Orthorhombic Rb2Li3MnO4 from first principles

The starting structure is that of Rb2Li3GaO4 (Ibam), with Ga replaced by Mn.

VASP relaxed the atoms and the lattice in PBE+U, with PBE PAW potentials (Li_sv, O, Mn_pv, Rb_sv), a 520 eV cutoff, Gaussian smearing of 0.05 eV, U = 3.9 eV on Mn d and 5×5×5 k-points along the computed cell's own vectors. r2SCAN was run once at that geometry, with no U, from the same starting spins. The spins are collinear and spin–orbit coupling is left out, so no moment has an orbital part. An atom's moment is the part within a sphere round it, so the atoms' moments needn't add up to the cell's. In a test, such moments on V to Ni lay typically 0.2 to 0.4 μB from measured ordered moments. In a test, a search of spin orders like the one below ended with antiparallel spins for three in four known antiferromagnets, and with parallel ones for seven in eight ferromagnets.

Computing times, on virtual CPUs of a shared server
Method | k-points | Work | Runs | Total CPU time
PBE+U (VASP) | 5×5×5 | 1 cell of 20 atoms, relaxed | 3 | 76 min
r2SCAN (VASP) | 5×5×5 | 1 cell of 20 atoms, fixed geometry | 1 | 70 min
A total includes any relaxation, mostly from another method's geometry, and further runs for band edges, spin states, other properties or references, whose cells and meshes can differ.

The PBE+U formation energy is against the pure elements, each relaxed by the same method but with no U on Mn. It includes the fitted corrections of Wang et al. (2021) that the Materials Project uses: −0.687 eV for each O and −1.668 eV for each Mn. In a test on known compounds, such values lay typically 0.05 eV per atom from measured enthalpies, and over 0.18 in one case of ten. It doesn't show whether the crystal is stable against other compounds.

The crystal is orthorhombic, Ibam (No. 72), with a = 5.105 Å, b = 10.155 Å, c = 11.163 Å. These and the sites are of the conventional cell, and the computed one has 20 atoms.

Element | Site | Position | Spin moment in PBE+U (μB) | Spin moment in r2SCAN (μB)
Li | 8g | 0, 0.2421, 1/4 | 0.00 | 0.00
Li | 4a | 0, 0, 1/4 | 0.00 | 0.00
O | 16k | 0.2585, 0.1217, 0.3214 | 0.02 | 0.06
Mn | 4b | 0, 1/2, 1/4 | 3.71 | 3.53
Rb | 8j | 0.2244, 0.1318, 0 | 0.00 | 0.00

Property | Method and value
Net spin moment of the 20-atom cell | PBE+U gives 8.00 μB, r2SCAN gives 8.00 μB
Formation energy | PBE+U gives −1.916 eV/atom
Volume | PBE+U gives 14.47 Å³ per atom

In PBE+U the state given has parallel spins, and a gap at the computed k-points. Its spins started with sizes of 5 μB on Mn. The crystal was first relaxed from a start with parallel spins, and one other pattern of signs was then tried at that geometry. The first state is the one given. The other had antiparallel spins that cancel, and lay within 1 meV per atom of Mn of it, above or below. So small a difference leaves the true order open. The relaxation kept the symmetry of the atoms and their starting spins. Any distortions of under 0.02 Å were then averaged out.